Magnetic moments of Li2MnAg2Ge3 (Pn-3m)

The starting structure is that of Li3Ag2Ge3 (Pn-3m), with the Li on one of its sites replaced by Mn.

VASP relaxed the atoms and the lattice in PBE, with PBE PAW potentials (Li_sv, Mn_pv, Ge_d, Ag), a 520 eV cutoff, Gaussian smearing of 0.1 eV and 4×4×4 k-points along the computed cell's own vectors. The spins are collinear and spin–orbit coupling is left out, so no moment has an orbital part. An atom's moment is the part within a sphere round it, so the atoms' moments needn't add up to the cell's. In a test, such moments on V to Ni lay typically 0.2 to 0.4 μB from measured ordered moments. In a test, a search of spin orders like the one below ended with antiparallel spins for three in four known antiferromagnets, and with parallel ones for seven in eight ferromagnets.

Computing times, on virtual CPUs of a shared server
Method | k-points | Work | Runs | Total CPU time
PBE (VASP) | 4×4×4 | 1 cell of 16 atoms, relaxed | 5 | 41 min
A total includes any relaxation, mostly from another method's geometry, and further runs for band edges, spin states, other properties or references, whose cells and meshes can differ.

A machine-learned potential finds that the relaxed structure, once disturbed, distorts and gains about 83 meV per atom or more. The PBE formation energy is against the pure elements, each relaxed by the same method, and has no fitted corrections. In a test on known compounds, such values lay typically 0.05 eV per atom from measured enthalpies, and over 0.18 in one case of ten.

Property | Method and value
Net spin moment of the 16-atom cell | PBE gives 0.00 μB
Formation energy | PBE gives 0.066 eV/atom
Volume | PBE gives 16.83 Å³ per atom

In PBE the state given has antiparallel spins that cancel, and no gap or one of under 0.1 eV. Its spins started with sizes of 4 μB on Mn. The crystal was first relaxed from a start with parallel spins, and one other pattern of signs was then tried at that geometry. That lay 36 meV per atom of Mn below the first state, so it was relaxed in its turn and is the one given. The first had parallel spins, with a net moment of 8.62 μB for this cell. An order that wasn't tried may lie lower. The relaxation kept the symmetry of the atoms and their starting spins. Any distortions of under 0.02 Å were then averaged out.

As the formation energy is positive, the crystal is unstable against its elements in this method.

The crystal is cubic (Pn-3m). Its 16-atom cell in POSCAR format:
Li2MnAg2Ge3
1.0
6.4573 0 0
0 6.4573 0
0 0 6.4573
Li Mn Ge Ag
4 2 6 4
Direct
0.75 0.25 0.25
0.25 0.25 0.75
0.25 0.75 0.25
0.75 0.75 0.75
0 0 0
0.5 0.5 0.5
0 0.5 0.5
0 0.5 0
0 0 0.5
0.5 0.5 0
0.5 0 0
0.5 0 0.5
0.75 0.25 0.75
0.25 0.25 0.25
0.75 0.75 0.25
0.25 0.75 0.75

Spin moments in μB, in the same order of atoms:
PBE: 0.00 0.00 0.00 0.00 3.98 −3.98 0.04 −0.04 −0.04 0.04 −0.04 0.04 0.00 0.00 0.00 0.00